Computed properties of Hf2Sn (I4/mmm)

Hf2Sn was built from Ti2Sn (I4/mmm) by replacing Ti by Hf.

How was it computed?
Structure relaxed by r2SCAN in our DFT code. Relaxed separately: the hybrid HSE06 (our DFT code).

Computing times, on virtual CPUs of a shared AMD EPYC server
Method | k-points | One run
r2SCAN (our DFT code) | 11×11×11 | 60 s on 1 CPU
rSCAN (GPAW) | 11×11×11 | not given
HSE06 (our DFT code) | 9×9×9 | 60 s on 6 CPUs
One run is the wall time to compute the 3-atom cell from scratch, at fixed geometry with those k-points, plus any analysis of its bands, orbitals and charges, which differs between methods.

The plasma energy is the unscreened one, from the bands' slopes on the Fermi surface, which was sampled on a fine grid of its own, and not on the k-mesh. It is not the plasmon's energy, which is shifted by transitions between bands. Among metals that have been measured, Drude fits to optical data mostly come within 10% of such values for simple and noble metals. They are up to about 40% lower for transition metals and their compounds, and lower still for strongly correlated ones. The mean over directions is a root mean square. Spin-orbit coupling can matter with Hf: in tests on metals with 5d elements, it lowered the plasma energy by 5% typically and 17% at most. The resistivity is only the part that phonons cause in a perfect, ordered crystal, by the Boltzmann equation with harmonic phonons and no thermal expansion. In tests, half of 74 compounds measured 1.1 to 2 times r2SCAN's value, or 1.2 to 2.1 times PBEsol's, in part from their defects. A quarter measured more, carbides often several times as much, and a few about a third less than was computed. Spin-orbit coupling is left out, and can matter with Hf: in tests with Ta, W, Re, Ir and Pt, leaving it out put the resistivity 4 to 36% low. The mean over directions is the inverse of the mean conductivity, and is near a polycrystal's value. HSE06 tends to make a metal's bands too wide and its moments too large, so a GGA is often nearer to measurement.

Where are the atoms?
Tetragonal, I4/mmm (No. 139), with a = 3.663 Å, c = 9.688 Å
Hf 4e (0, 0, 0.336)
Sn 2a (0, 0, 0)

What does the calculation predict?
Method | Formation energy (eV/atom) | Volume per atom (Å³) | Resistivity from phonons at 300 K (mean over directions), in μΩ cm | Drude plasma energy (mean over directions), in eV
r2SCAN | −0.335 | 21.67 | 37.2 | 2.78
HSE06 | −0.361 | 21.78 | n/a | n/a

It has no band gap in r2SCAN, and the states at the Fermi level are mainly Hf d. It has none in HSE06 either.

What is known of its stability?
At 0 K, r2SCAN finds no imaginary vibration in a supercell of 192 atoms, though the machine-learned potential MACE-MPA-0 finds it unstable against strain.